Relaxed structures: KLaTiO4

In KLaTiO4, every Ti atom was replaced by Zr, Mo or Hf. Each began in the structure of KLaTiO4, and the atoms and the lattice relaxed within its symmetry.

KLaTiO4 (P4/nmm), relaxed in revPBE (SIESTA):
{"group": "P4/nmm", "origin": 2, "cell": {"a": 3.898, "c": 13.825}, "sites": [["K", "2c", 0.25, 0.25, 0.4035], ["La", "2c", 0.25, 0.25, 0.1034], ["O", "2c", 0.25, 0.25, 0.6173], ["O", "2c", 0.25, 0.25, 0.9329], ["O", "4f", 0.25, 0.75, 0.2247], ["Ti", "2c", 0.25, 0.25, 0.7447]]}

KLaHfO4 (P4/nmm), relaxed in r2SCAN (our DFT code):
{"group": "P4/nmm", "origin": 2, "cell": {"a": 3.985, "c": 13.861}, "sites": [["Hf", "2c", 0.25, 0.25, 0.7474], ["K", "2c", 0.25, 0.25, 0.4166], ["La", "2c", 0.25, 0.25, 0.1001], ["O", "2c", 0.25, 0.25, 0.6102], ["O", "2c", 0.25, 0.25, 0.9352], ["O", "4f", 0.25, 0.75, 0.2155]]}

KLaHfO4 (P4/nmm), relaxed in revPBE (SIESTA):
{"group": "P4/nmm", "origin": 2, "cell": {"a": 4.049, "c": 14.126}, "sites": [["Hf", "2c", 0.25, 0.25, 0.7501], ["K", "2c", 0.25, 0.25, 0.4147], ["La", "2c", 0.25, 0.25, 0.099], ["O", "2c", 0.25, 0.25, 0.614], ["O", "2c", 0.25, 0.25, 0.9363], ["O", "4f", 0.25, 0.75, 0.2136]]}

KLaZrO4 (P4/nmm), held on the lattice of KLaTiO4, relaxed in PBEsol (our DFT code):
{"group": "P4/nmm", "origin": 2, "cell": {"a": 3.816, "c": 13.414}, "sites": [["K", "2c", 0.25, 0.25, 0.4152], ["La", "2c", 0.25, 0.25, 0.1004], ["O", "2c", 0.25, 0.25, 0.5962], ["O", "2c", 0.25, 0.25, 0.9329], ["O", "4f", 0.25, 0.75, 0.2178], ["Zr", "2c", 0.25, 0.25, 0.7372]]}
